Relaxed structures: TiVO4

In TiVO4, a fraction x of the V atoms was replaced by Nb. Every composition used one cell of 12 atoms with 2 of these sites, and the atoms and the lattice relaxed.

TiVO4 (Cm), spin-polarized, relaxed in r2SCAN (VASP):
{"group": "Cm", "cell": {"a": 12.08, "b": 3.743, "c": 6.463, "beta": 106.42}, "sites": [["O", "2a", 0.059, 0.5, 0.3693], ["O", "2a", 0.1366, 0.5, 0.0037], ["O", "2a", 0.1392, 0, 0.7089], ["O", "2a", 0.2401, 0, 0.3535], ["O", "2a", 0.2581, 0.5, 0.6502], ["O", "2a", 0.3645, 0, 0.9866], ["O", "2a", 0.3655, 0.5, 0.291], ["O", "2a", 0.4448, 0, 0.6337], ["Ti", "2a", 0.1971, 0.5, 0.2854], ["Ti", "2a", 0.4009, 0, 0.2925], ["V", "2a", 0.0971, 0.5, 0.7083], ["V", "2a", 0.2971, 0, 0.7167]]}

TiVO4 (Cm), spin-polarized, relaxed in LDA (Quantum ESPRESSO):
{"group": "Cm", "cell": {"a": 11.888, "b": 3.677, "c": 6.379, "beta": 106.67}, "sites": [["O", "2a", 0.0598, 0.5, 0.3743], ["O", "2a", 0.1348, 0.5, 0.9996], ["O", "2a", 0.1379, 0, 0.7033], ["O", "2a", 0.2381, 0, 0.3536], ["O", "2a", 0.2623, 0.5, 0.6545], ["O", "2a", 0.3632, 0, 0.9886], ["O", "2a", 0.3641, 0.5, 0.2924], ["O", "2a", 0.443, 0, 0.6367], ["Ti", "2a", 0.1959, 0.5, 0.2839], ["Ti", "2a", 0.3996, 0, 0.2929], ["V", "2a", 0.1, 0.5, 0.7064], ["V", "2a", 0.3012, 0, 0.7138]]}

TiNbO4 (Cm), relaxed in LDA (Quantum ESPRESSO):
{"group": "Cm", "cell": {"a": 11.865, "b": 3.938, "c": 6.517, "beta": 105.93}, "sites": [["Nb", "2a", 0.2108, 0.5, 0.2902], ["Nb", "2a", 0.3934, 0, 0.293], ["O", "2a", 0.0633, 0.5, 0.3752], ["O", "2a", 0.1268, 0, 0.6922], ["O", "2a", 0.1455, 0.5, 0.0042], ["O", "2a", 0.2276, 0, 0.3526], ["O", "2a", 0.2637, 0.5, 0.6535], ["O", "2a", 0.3502, 0, 0.9938], ["O", "2a", 0.3887, 0.5, 0.3028], ["O", "2a", 0.437, 0, 0.6318], ["Ti", "2a", 0.1017, 0.5, 0.7013], ["Ti", "2a", 0.2913, 0, 0.7094]]}

TiNbO4 (Cm), relaxed in PBE (CP2K):
{"group": "Cm", "cell": {"a": 12.126, "b": 3.983, "c": 6.7, "beta": 106.02}, "sites": [["Nb", "2a", 0.206, 0.5, 0.2814], ["Nb", "2a", 0.3923, 0, 0.2916], ["O", "2a", 0.0621, 0.5, 0.3752], ["O", "2a", 0.131, 0, 0.6967], ["O", "2a", 0.1417, 0.5, 0.0035], ["O", "2a", 0.2296, 0, 0.3546], ["O", "2a", 0.2635, 0.5, 0.6547], ["O", "2a", 0.3543, 0, 0.9959], ["O", "2a", 0.3847, 0.5, 0.3036], ["O", "2a", 0.4379, 0, 0.6298], ["Ti", "2a", 0.1013, 0.5, 0.6972], ["Ti", "2a", 0.2955, 0, 0.7156]]}
